Relaxed structures: TiHfO4

Biaxial strain was applied to TiHfO4 in the (001) plane. Positive strain is tensile. Indices refer to the conventional cell of the ordered crystal (Cmmm). On the tetragonal axes of the simpler crystal in which Hf and Ti aren't told apart, (001) is of the type {001}. The atoms and the rest of the lattice relaxed, so that the only stress is the imposed one.

TiHfO4 (Cmmm), -1.6% biaxial strain in the (001) plane, relaxed in PBEsol (Quantum ESPRESSO):
{"group": "Cmmm", "cell": {"a": 6.516, "b": 6.569, "c": 3.128}, "sites": [["Hf", "2c", 0, 0.5, 0.5], ["O", "4g", 0.2047, 0.5, 0], ["O", "4j", 0, 0.1867, 0.5], ["Ti", "2a", 0, 0, 0]]}

TiHfO4 (Cmmm), -0.8% biaxial strain in the (001) plane, relaxed in PBEsol (Quantum ESPRESSO):
{"group": "Cmmm", "cell": {"a": 6.569, "b": 6.623, "c": 3.109}, "sites": [["Hf", "2c", 0, 0.5, 0.5], ["O", "4g", 0.2049, 0.5, 0], ["O", "4j", 0, 0.187, 0.5], ["Ti", "2a", 0, 0, 0]]}

TiHfO4 (Cmmm), +0.8% biaxial strain in the (001) plane, relaxed in PBEsol (Quantum ESPRESSO):
{"group": "Cmmm", "cell": {"a": 6.675, "b": 6.73, "c": 3.077}, "sites": [["Hf", "2c", 0, 0.5, 0.5], ["O", "4g", 0.2049, 0.5, 0], ["O", "4j", 0, 0.1871, 0.5], ["Ti", "2a", 0, 0, 0]]}

TiHfO4 (Cmmm), +1.6% biaxial strain in the (001) plane, relaxed in PBEsol (Quantum ESPRESSO):
{"group": "Cmmm", "cell": {"a": 6.728, "b": 6.783, "c": 3.062}, "sites": [["Hf", "2c", 0, 0.5, 0.5], ["O", "4g", 0.2048, 0.5, 0], ["O", "4j", 0, 0.1869, 0.5], ["Ti", "2a", 0, 0, 0]]}

TiHfO4 (Cmmm), +1.6% biaxial strain in the (001) plane, other dimensions held, relaxed in PBEsol (Quantum ESPRESSO):
{"group": "Cmmm", "cell": {"a": 6.728, "b": 6.783, "c": 3.093}, "sites": [["Hf", "2c", 0, 0.5, 0.5], ["O", "4g", 0.2042, 0.5, 0], ["O", "4j", 0, 0.1865, 0.5], ["Ti", "2a", 0, 0, 0]]}
